Computed properties of MgZn2HgS4 (I-4)

This crystal was derived from MgCd2HgTe4 (I-4; itself made from MgCdTe2 by substitution) by replacing Cd by Zn, then replacing Te by S.

How was it computed?
We optimised the atoms and lattice with plane-wave HSE06 in VASP, keeping the symmetry. We then ran G0W0@HSE06 (VASP) on the result. For comparison we relaxed it with r2SCAN (VASP).

Computing times, on virtual CPUs of a shared AMD EPYC server
Method | k-points | One run
HSE06 (VASP) | 3×3×3 | 7.2 min on 6 CPUs
r2SCAN (VASP) | 6×6×6 | 3.5 min on 6 CPUs
TM (VASP) | 6×6×6 | 9.2 min on 2 CPUs
HSE12s (VASP) | 3×3×3 | 3.5 min on 8 CPUs
G0W0@HSE06 (VASP) | 3×3×3 | 61 min on 16 CPUs
evGW0@r2SCAN (VASP) | 3×3×3 | 32 min on 16 CPUs
One run is the wall time to compute the 8-atom cell from scratch, at fixed geometry with those k-points, plus any analysis of its bands, orbitals and charges, which differs between methods. Semilocal runs correct the energies, forces and stresses of HSE06 (VASP) for a coarse k-mesh, and a single run's time leaves them out.

The G0W0@HSE06 gap is rough, as its basis and k-mesh aren't fully converged. Spin-orbit coupling is left out of the properties listed below, though the crystal holds Hg. The formation energy's elemental references include the S8 molecule. The HSE06 k-mesh is coarse, which can put its gap about 0.05 eV off.

Where are the atoms?
The crystal is tetragonal (I-4). Its primitive cell in POSCAR format:
MgZn2HgS4
1.0
-2.8139 2.8139 5.5522
2.8139 -2.8139 5.5522
2.8139 2.8139 -5.5522
Mg Zn S Hg
1 2 4 1
Direct
0 0 0
0.25 0.75 0.5
0.5 0.5 0
0.6065 0.6379 0.4863
0.1516 0.1202 0.5137
0.8798 0.3935 0.0315
0.3621 0.8484 0.9685
0.75 0.25 0.5

What is known of its stability?
At 0 K, the machine-learned potential PET-MAD-S 1.6+D3(BJ) finds no imaginary vibration in a supercell of 64 atoms.

What does the calculation predict?
Property | HSE06 | G0W0@HSE06 | r2SCAN
Band gap (eV) | 2.61 | 3.08 | 1.97
Formation energy (eV/atom) | −0.905 | n/a | −0.946
Volume per atom (Å³) | 21.98 | n/a | 21.76
Harmonic-mean electron mass (m_e) | n/a | n/a | 0.198

In HSE06 the gap is direct; the valence edge is mainly S p; the conduction edge is mainly S s and Hg s. The self-consistent evGW0@r2SCAN in the program VASP gives a band gap of 2.99 eV.